Relaxed structures: Hf4Zr3Ti

Films of Hf4Zr3Ti were cut with (010) or (110) faces. Each has the bulk's composition, and bare surfaces. Indices refer to the conventional cell of the ordered crystal (Pmn21). The in-plane lattice was held at the bulk's, and all atoms relaxed.

The (010) surface of Hf4Zr3Ti (Pmn21), 12.6 Å film, relaxed in r2SCAN:
32
Lattice="5.5268 0 0 0 10.0651 0 0 0 24.0227" pbc="T T F"
Hf 5.393 0 6.591
Hf 1.966 2.652 6.567
Hf 5.318 5.033 6.608
Hf 1.966 7.413 6.567
Zr 2.741 0 7.995
Zr 4.536 2.519 8.05
Zr 4.536 7.546 8.05
Ti 2.791 5.033 8.098
Ti 5.431 0 9.617
Zr 1.814 2.506 9.606
Zr 5.496 5.033 9.646
Zr 1.814 7.559 9.606
Hf 2.714 0 11.202
Hf 4.595 2.479 11.213
Hf 2.769 5.033 11.237
Hf 4.595 7.586 11.213
Hf 0.006 0 12.785
Hf 1.832 2.554 12.81
Hf 5.478 5.033 12.821
Hf 1.832 7.511 12.81
Zr 2.732 0 14.377
Zr 4.578 2.527 14.416
Ti 2.667 5.033 14.406
Zr 4.578 7.538 14.416
Ti 0.027 0 15.925
Zr 1.773 2.514 15.973
Zr 5.504 5.033 16.028
Zr 1.773 7.551 15.973
Hf 2.555 0 17.414
Hf 2.63 5.033 17.432
Hf 4.729 2.38 17.456
Hf 4.729 7.685 17.456

The (010) surface of Hf4Zr3Ti (Pmn21), 12.6 Å film, relaxed in PBEsol:
32
Lattice="5.4363 0 0 0 9.9797 0 0 0 24.0227" pbc="T T F"
Hf 1.922 2.633 6.647
Hf 1.922 7.346 6.647
Hf 5.314 0 6.669
Hf 5.237 4.99 6.69
Zr 2.682 0 8.043
Zr 4.471 2.492 8.104
Zr 4.471 7.487 8.104
Ti 2.742 4.99 8.169
Ti 5.336 0 9.648
Zr 1.792 2.484 9.64
Zr 1.792 7.496 9.64
Zr 5.403 4.99 9.689
Hf 2.667 0 11.198
Hf 4.527 2.46 11.221
Hf 2.714 4.99 11.249
Hf 4.527 7.52 11.221
Hf 5.432 0 12.774
Hf 1.809 2.53 12.802
Hf 5.385 4.99 12.824
Hf 1.809 7.45 12.802
Zr 2.684 0 14.334
Zr 4.511 2.506 14.383
Ti 2.617 4.99 14.375
Zr 4.511 7.474 14.383
Ti 0.024 0 15.854
Zr 1.753 2.498 15.919
Zr 1.753 7.482 15.919
Zr 5.4 4.99 15.98
Hf 2.519 0 17.333
Hf 4.64 2.357 17.376
Hf 2.596 4.99 17.354
Hf 4.64 7.623 17.376

The (110) surface of Hf4Zr3Ti (Pmn21), 10.6 Å film, relaxed in r2SCAN:
32
Lattice="11.9145 0 0 0 5.5268 0 0 0 22.3495" pbc="T T F"
Zr 4.274 1.757 6.627
Zr 1.409 2.725 6.633
Hf 10.24 1.804 6.684
Hf 7.332 2.759 6.689
Zr 11.096 4.451 7.729
Hf 8.097 0.075 7.802
Hf 5.061 4.492 7.786
Ti 2.192 0.138 7.901
Hf 5.925 1.794 9.149
Ti 8.877 2.747 9.103
Zr 11.837 1.804 9.178
Hf 2.933 2.774 9.198
Zr 9.766 5.426 10.424
Hf 0.854 4.599 10.457
Zr 6.773 4.553 10.473
Hf 3.814 5.524 10.454
Hf 1.644 1.836 11.893
Zr 7.639 1.789 11.877
Zr 4.647 2.663 11.925
Hf 10.598 2.761 11.895
Hf 11.479 0.011 13.152
Zr 2.575 4.568 13.171
Hf 8.487 4.558 13.2
Ti 5.535 5.511 13.247
Ti 0.306 2.901 14.448
Hf 6.315 2.838 14.548
Zr 3.316 1.688 14.621
Hf 9.351 1.728 14.564
Zr 10.138 4.521 15.723
Hf 4.172 4.567 15.665
Zr 1.089 5.488 15.716
Hf 7.08 5.522 15.66

The (110) surface of Hf4Zr3Ti (Pmn21), 10.6 Å film, relaxed in PBEsol:
32
Lattice="11.7996 0 0 0 5.4363 0 0 0 22.3495" pbc="T T F"
Zr 4.27 1.733 6.691
Hf 10.181 1.803 6.734
Zr 1.42 2.67 6.706
Hf 7.286 2.688 6.721
Hf 8.049 0.037 7.84
Hf 5.045 4.423 7.82
Zr 11.036 4.424 7.775
Ti 2.2 0.112 7.944
Ti 8.812 2.701 9.11
Hf 5.899 1.766 9.167
Zr 11.744 1.785 9.201
Hf 2.933 2.726 9.221
Zr 9.667 5.335 10.417
Hf 0.85 4.538 10.453
Zr 6.718 4.481 10.476
Hf 3.79 5.424 10.463
Hf 1.624 1.82 11.896
Zr 7.556 1.762 11.874
Zr 4.606 2.617 11.933
Hf 10.483 2.706 11.886
Hf 11.34 0.008 13.129
Zr 2.529 4.503 13.148
Hf 8.375 4.484 13.183
Ti 5.461 5.419 13.239
Ti 0.273 2.83 14.406
Hf 9.228 1.705 14.53
Hf 6.224 2.755 14.51
Zr 3.238 1.706 14.575
Hf 4.092 4.521 15.615
Zr 1.054 5.388 15.643
Hf 6.987 5.406 15.628
Zr 10.003 4.451 15.659
